Relaxed structures: Mo2PtAl9

One point defect at a time was put into Mo2PtAl9: Mo vacancy (next to 12 Al); Al-on-Mo antisite (next to 9 Al and 3 Pt). The perfect cell has 48 atoms. Its lattice was held, and the atoms relaxed.

Mo2PtAl9 (R3), relaxed in r2SCAN:
{"group": "R3", "cell": {"a": 4.918, "c": 26.0}, "sites": [["Al", "3a", 0, 0, 0.1692], ["Al", "3a", 0, 0, 0.6695], ["Al", "3a", 0, 0, 0.8302], ["Al", "9b", 0.0016, 0.3317, 0.5846], ["Al", "9b", 0.0176, 0.6743, 0.082], ["Mo", "3a", 0, 0, 0.001], ["Mo", "3a", 0, 0, 0.5003], ["Pt", "3a", 0, 0, 0.3298]]}

Mo2PtAl9 (R3), relaxed in PBEsol:
{"group": "R3", "cell": {"a": 4.918, "c": 25.956}, "sites": [["Al", "3a", 0, 0, 0.17], ["Al", "3a", 0, 0, 0.3303], ["Al", "3a", 0, 0, 0.8306], ["Al", "9b", 0.0044, 0.3353, 0.082], ["Al", "9b", 0.0097, 0.6569, 0.2513], ["Mo", "3a", 0, 0, 0.4997], ["Mo", "3a", 0, 0, 0.9991], ["Pt", "3a", 0, 0, 0.6703]]}

Mo2PtAl9 (R3), relaxed in r2SCAN+D3(BJ)-ATM:
{"group": "R3", "cell": {"a": 4.898, "c": 25.93}, "sites": [["Al", "3a", 0, 0, 0.1697], ["Al", "3a", 0, 0, 0.3305], ["Al", "3a", 0, 0, 0.8309], ["Al", "9b", 0.0031, 0.3349, 0.0821], ["Al", "9b", 0.0069, 0.6834, 0.5846], ["Mo", "3a", 0, 0, 0.4997], ["Mo", "3a", 0, 0, 0.999], ["Pt", "3a", 0, 0, 0.6701]]}

A neutral Mo vacancy (next to 12 Al) in Mo2PtAl9 (R3), 48-atom cell, relaxed in r2SCAN:
{"group": "R3", "cell": {"a": 9.836, "c": 26.0}, "sites": [["Al", "3a", 0, 0, 0.1701], ["Al", "3a", 0, 0, 0.3345], ["Al", "3a", 0, 0, 0.8306], ["Al", "9b", 0.0015, 0.3297, 0.4155], ["Al", "9b", 0.0018, 0.6596, 0.9164], ["Al", "9b", 0.0046, 0.8366, 0.7469], ["Al", "9b", 0.0049, 0.8406, 0.4176], ["Al", "9b", 0.0065, 0.5018, 0.8309], ["Al", "9b", 0.0191, 0.1758, 0.9194], ["Al", "9b", 0.1636, 0.0005, 0.583], ["Al", "9b", 0.1668, 0.3382, 0.6634], ["Al", "9b", 0.1688, 0.492, 0.9192], ["Al", "9b", 0.1689, 0.1636, 0.0818], ["Al", "9b", 0.1715, 0.3438, 0.5026], ["Mo", "3a", 0, 0, 0.9995], ["Mo", "9b", 0.0009, 0.5008, 0.4998], ["Mo", "9b", 0.1637, 0.3364, 0.3319], ["Pt", "3a", 0, 0, 0.6659], ["Pt", "9b", 0.1614, 0.8215, 0.0048]]}

A neutral Mo vacancy (next to 12 Al) in Mo2PtAl9 (R3), 48-atom cell, relaxed in PBEsol:
{"group": "R3", "cell": {"a": 9.837, "c": 25.956}, "sites": [["Al", "3a", 0, 0, 0.1696], ["Al", "3a", 0, 0, 0.6656], ["Al", "3a", 0, 0, 0.8297], ["Al", "9b", 0.0005, 0.1631, 0.417], ["Al", "9b", 0.0047, 0.3365, 0.2513], ["Al", "9b", 0.0052, 0.5007, 0.6702], ["Al", "9b", 0.0058, 0.8367, 0.9182], ["Al", "9b", 0.0101, 0.1754, 0.7474], ["Al", "9b", 0.0108, 0.6749, 0.4169], ["Al", "9b", 0.0113, 0.5052, 0.8304], ["Al", "9b", 0.1645, 0.1589, 0.5822], ["Al", "9b", 0.1683, 0.34, 0.5026], ["Al", "9b", 0.1684, 0.1637, 0.2532], ["Al", "9b", 0.1763, 0.0215, 0.0804], ["Mo", "3a", 0, 0, 0.0003], ["Mo", "9b", 0.0033, 0.4964, 0.0013], ["Mo", "9b", 0.1667, 0.8324, 0.8335], ["Pt", "3a", 0, 0, 0.334], ["Pt", "9b", 0.0072, 0.5129, 0.3286]]}

A neutral Mo vacancy (next to 12 Al) in Mo2PtAl9 (R3), 48-atom cell, relaxed in r2SCAN+D3(BJ)-ATM:
{"group": "R3", "cell": {"a": 9.796, "c": 25.93}, "sites": [["Al", "3a", 0, 0, 0.1656], ["Al", "3a", 0, 0, 0.3301], ["Al", "3a", 0, 0, 0.6693], ["Al", "9b", 0.0012, 0.1637, 0.9171], ["Al", "9b", 0.0038, 0.4995, 0.1698], ["Al", "9b", 0.0052, 0.3368, 0.7511], ["Al", "9b", 0.0053, 0.8363, 0.4182], ["Al", "9b", 0.0077, 0.6726, 0.9169], ["Al", "9b", 0.0094, 0.5044, 0.3308], ["Al", "9b", 0.0099, 0.1743, 0.2475], ["Al", "9b", 0.1639, 0.1595, 0.0823], ["Al", "9b", 0.168, 0.1638, 0.753], ["Al", "9b", 0.1685, 0.3394, 0.0023], ["Al", "9b", 0.1753, 0.0176, 0.5808], ["Mo", "3a", 0, 0, 0.5006], ["Mo", "9b", 0.0022, 0.4975, 0.5014], ["Mo", "9b", 0.1669, 0.8327, 0.3335], ["Pt", "3a", 0, 0, 0.834], ["Pt", "9b", 0.0055, 0.51, 0.8286]]}

A neutral Al-on-Mo antisite (next to 9 Al and 3 Pt) in Mo2PtAl9 (R3), 48-atom cell, relaxed in r2SCAN:
{"group": "R3", "cell": {"a": 9.836, "c": 26.0}, "sites": [["Al", "3a", 0, 0, 0.1701], ["Al", "3a", 0, 0, 0.33], ["Al", "3a", 0, 0, 0.8319], ["Al", "3a", 0, 0, 0.999], ["Al", "9b", 0.0016, 0.3338, 0.4149], ["Al", "9b", 0.0033, 0.503, 0.1687], ["Al", "9b", 0.0071, 0.1723, 0.9154], ["Al", "9b", 0.0114, 0.5043, 0.3303], ["Al", "9b", 0.0118, 0.6769, 0.9188], ["Al", "9b", 0.164, 0.4908, 0.9194], ["Al", "9b", 0.1654, 0.0128, 0.5849], ["Al", "9b", 0.1656, 0.6684, 0.4155], ["Al", "9b", 0.1666, 0.8324, 0.165], ["Al", "9b", 0.1673, 0.1617, 0.4122], ["Al", "9b", 0.1683, 0.1626, 0.0852], ["Mo", "3a", 0, 0, 0.4992], ["Mo", "9b", 0.0066, 0.5053, 0.999], ["Mo", "9b", 0.1658, 0.3341, 0.8326], ["Pt", "3a", 0, 0, 0.6712], ["Pt", "9b", 0.0407, 0.5185, 0.671]]}

A neutral Al-on-Mo antisite (next to 9 Al and 3 Pt) in Mo2PtAl9 (R3), 48-atom cell, relaxed in PBEsol:
{"group": "R3", "cell": {"a": 9.837, "c": 25.956}, "sites": [["Al", "3a", 0, 0, 0.0009], ["Al", "3a", 0, 0, 0.1682], ["Al", "3a", 0, 0, 0.6701], ["Al", "3a", 0, 0, 0.8297], ["Al", "9b", 0.0004, 0.5008, 0.1685], ["Al", "9b", 0.0009, 0.332, 0.2518], ["Al", "9b", 0.0014, 0.6549, 0.4143], ["Al", "9b", 0.0021, 0.8318, 0.2511], ["Al", "9b", 0.0061, 0.8389, 0.5878], ["Al", "9b", 0.0061, 0.1766, 0.7471], ["Al", "9b", 0.0063, 0.8375, 0.9149], ["Al", "9b", 0.016, 0.1662, 0.4151], ["Al", "9b", 0.1672, 0.8299, 0.1644], ["Al", "9b", 0.168, 0.4946, 0.7514], ["Al", "9b", 0.172, 0.3469, 0.0034], ["Mo", "3a", 0, 0, 0.5008], ["Mo", "9b", 0.0009, 0.4991, 0.5008], ["Mo", "9b", 0.1668, 0.8268, 0.3343], ["Pt", "3a", 0, 0, 0.3286], ["Pt", "9b", 0.1829, 0.3729, 0.6623]]}

A neutral Al-on-Mo antisite (next to 9 Al and 3 Pt) in Mo2PtAl9 (R3), 48-atom cell, relaxed in r2SCAN+D3(BJ)-ATM:
{"group": "R3", "cell": {"a": 9.796, "c": 25.93}, "sites": [["Al", "3a", 0, 0, 0.001], ["Al", "3a", 0, 0, 0.1681], ["Al", "3a", 0, 0, 0.6699], ["Al", "3a", 0, 0, 0.8298], ["Al", "9b", 0.0003, 0.3347, 0.9184], ["Al", "9b", 0.0009, 0.5008, 0.1683], ["Al", "9b", 0.0015, 0.6571, 0.4146], ["Al", "9b", 0.0016, 0.8323, 0.2511], ["Al", "9b", 0.0054, 0.8381, 0.5877], ["Al", "9b", 0.0055, 0.8374, 0.9147], ["Al", "9b", 0.0066, 0.1757, 0.7472], ["Al", "9b", 0.0116, 0.1651, 0.4152], ["Al", "9b", 0.1668, 0.8304, 0.1648], ["Al", "9b", 0.1681, 0.4945, 0.7513], ["Al", "9b", 0.1707, 0.344, 0.003], ["Mo", "3a", 0, 0, 0.5009], ["Mo", "9b", 0.0008, 0.4992, 0.5007], ["Mo", "9b", 0.1681, 0.8286, 0.3344], ["Pt", "3a", 0, 0, 0.329], ["Pt", "9b", 0.1854, 0.3734, 0.6625]]}
